Crystal record: Ni6AlTe2 (I4mm)

The starting structure is a calculated one, made by putting other elements into a structure from the Materials Project or the Crystallography Open Database and relaxing it with the learned potential PET-OMat.

Structure relaxed by r2SCAN in the program VASP. Relaxed separately: PBEsol (VASP) and the machine-learned potential PET-OMat-S.

Computing times, on virtual CPUs of a shared Intel Xeon server
Method | k-points | One run
r2SCAN (VASP) | 8×8×8 | not given
PBEsol (VASP) | 8×8×8 | not given
LAK (VASP) | 8×8×8 | not given
MS-PBEl (VASP) | 8×8×8 | not given
PET-OMat-S | n/a | under 1 s on 1 CPU
PBEsol+DMFT (w2dynamics) | 10×10×10 | 13 min on 16 CPUs
One run is the wall time to compute the 9-atom cell from scratch, at fixed geometry with those k-points, plus any analysis of its bands, orbitals and charges, which differs between methods. DMFT's k-points and times are for primitive cells, which can have fewer atoms, and one run covers its bands and all the iterations of its loop.

The properties listed below are for a state with no moment on Ni. The density of states is a broadened average over interpolated bands, and can be 20% or more from the value at the Fermi level itself. The k-mesh alone can make changes of about 3% in the density of states, so its trend here is hardly resolved.

The crystal is tetragonal (I4mm). Its primitive cell in POSCAR format:
Ni6AlTe2
1.0
0 2.6185 -2.6185
0 2.6185 2.6185
9.4031 0 -2.6185
Al Ni Te
1 6 2
Direct
0.4998 0.5002 0.0005
0.0005 0.9995 0.999
0.3082 0.6918 0.3837
0.5879 0.9121 0.8242
0.0879 0.4121 0.8242
0.9124 0.5876 0.1752
0.4124 0.0876 0.1752
0.1746 0.8254 0.6508
0.8189 0.1811 0.3621

Property | r2SCAN | PBEsol | PET-OMat-S
Formation energy (eV/atom) | −0.277 | −0.313 | −0.287
Volume per atom (Å³) | 14.33 | 14.04 | 14.58
Bulk modulus (GPa) | n/a | n/a | 116
Density of states at E_F (states/eV per atom) | 0.59 | 0.63 | n/a

It has no band gap in r2SCAN, and the states at the Fermi level are mainly Ni d. Dynamical mean-field theory (PBEsol+DMFT in w2dynamics; U = 8.5 eV and J = 0.93 eV on Ni d; a static U of 2 eV on Te p) describes the paramagnet at 600 K. Such results depend on U and J, and some true Mott insulators stay metals. The paramagnet is a Fermi liquid. It has a mass enhancement of 1.5 and no large unscreened d moment.

At 0 K, PET-OMat-S finds no imaginary vibration in a supercell of 36 atoms.